Computed properties of TaNb3Si4C8 (I-4m2)

This crystal was derived from NbSiC2 (P-4m2; itself made from SiC by substitution) by replacing 25% of the Nb by Ta in an ordered pattern.

How was it computed?
We optimised the atoms and lattice with plane-wave PBEsol in VASP, keeping the symmetry. For comparison we relaxed it with the machine-learned potential PET-OMat-S.

Computing times, on virtual CPUs of a shared server
Method | k-points | One run
PBEsol (VASP) | 6×6×6 | 3.2 min on 2 CPUs
PET-OMat-S | n/a | under 1 s on 1 CPU
One run is the wall time to compute the 16-atom cell from scratch, at fixed geometry with those k-points, plus any analysis of its bands, orbitals and charges, which differs between methods.

The density of states is a broadened average over interpolated bands, and can be 20% or more from the value at the Fermi level itself. The formation energy's elemental references include diamond-cubic C.

Where are the atoms?
data_TaNb3Si4C8
_symmetry_space_group_name_H-M 'I-4m2'
_symmetry_Int_Tables_number 119
_cell_length_a 6.392
_cell_length_b 6.392
_cell_length_c 9.579
_cell_angle_alpha 90
_cell_angle_beta 90
_cell_angle_gamma 90
loop_
_atom_site_label
_atom_site_fract_x
_atom_site_fract_y
_atom_site_fract_z
C1 0 0.2501 0.3879
C2 0.2503 0 0.1111
Si1 0.2499 0.2499 0
Ta1 0 0.5 0.25
Nb1 0 0 0.2492
Nb2 0.5 0 0.25

What does the calculation predict?
Property | Method and value
Formation energy (eV/atom) | PBEsol gives 0.231, PET-OMat-S gives 0.194
Volume per atom (Å³) | PBEsol gives 12.23, PET-OMat-S gives 12.47
Bulk modulus (GPa) | PET-OMat-S gives 184
Density of states within 0.4 eV of E_F (states/eV per atom) | PBEsol gives 0.55

It has no band gap in PBEsol.

What is known of its stability?
At 0 K, PET-OMat-S finds no imaginary vibration at the zone centre. In PBEsol it is unstable against its elements.